Trigonal Au2In2C3 from first principles

Au2In2C3 was derived from Au2Al2C3 (R3m; itself made from Al4C3 by substitution) by replacing Al by In.

How was it computed?
We optimised the atoms and lattice with plane-wave r2SCAN in VASP, keeping the symmetry. For comparison we relaxed it with PBEsol (VASP) and the machine-learned potential PET-MAD-S 1.6.

Computing times, on virtual CPUs of a shared Intel Xeon server
Method | k-points | One run
r2SCAN (VASP) | 11×11×11 | 8 min on 2 CPUs
PBEsol (VASP) | 11×11×11 | 4.2 min on 1 CPU
revTPSS (VASP) | 11×11×11 | 7.5 min on 2 CPUs
PET-MAD-S 1.6 | n/a | under 1 s on 1 CPU
One run is the wall time to compute the 7-atom cell from scratch, at fixed geometry with those k-points, plus any analysis of its bands, orbitals and charges, which differs between methods.

A machine-learned potential finds that this structure, once disturbed, distorts and gains at least 121 meV per atom. The formation energy's elemental references include diamond-cubic C. The density of states is a broadened average over interpolated bands, and can be 20% or more from the value at the Fermi level itself. A review of the runs doubts the density of states, as the average over energy may be far from the value at the Fermi level itself, and can even change the other way.

Where are the atoms?
The crystal is trigonal (R3m). Its primitive cell in fractional coordinates:
a, b, c = 3.701, 3.701, 10.168 Å; α, β, γ = 90°, 100.48°, 120°
C 0.5689 0.7845 0.3534
C 0.4002 0.2001 0.6004
C 0.9305 0.9652 0.8957
In 0.7769 0.8884 0.6653
In 0.6284 0.3142 0.9426
Au 0.2612 0.1306 0.3918
Au 0.4339 0.7169 0.1508

What is known of its stability?
At 0 K, PET-MAD-S 1.6 finds a vibration that is very soft or unstable. In r2SCAN it is unstable against its elements.

What does the calculation predict?
Property | r2SCAN | PBEsol | PET-MAD-S 1.6
Formation energy (eV/atom) | 1.286 | 1.361 | 1.312
Volume per atom (Å³) | 16.84 | 16.40 | 16.72
Density of states at E_F (states/eV per atom) | 0.33 | 0.40 | n/a

It has no band gap in r2SCAN.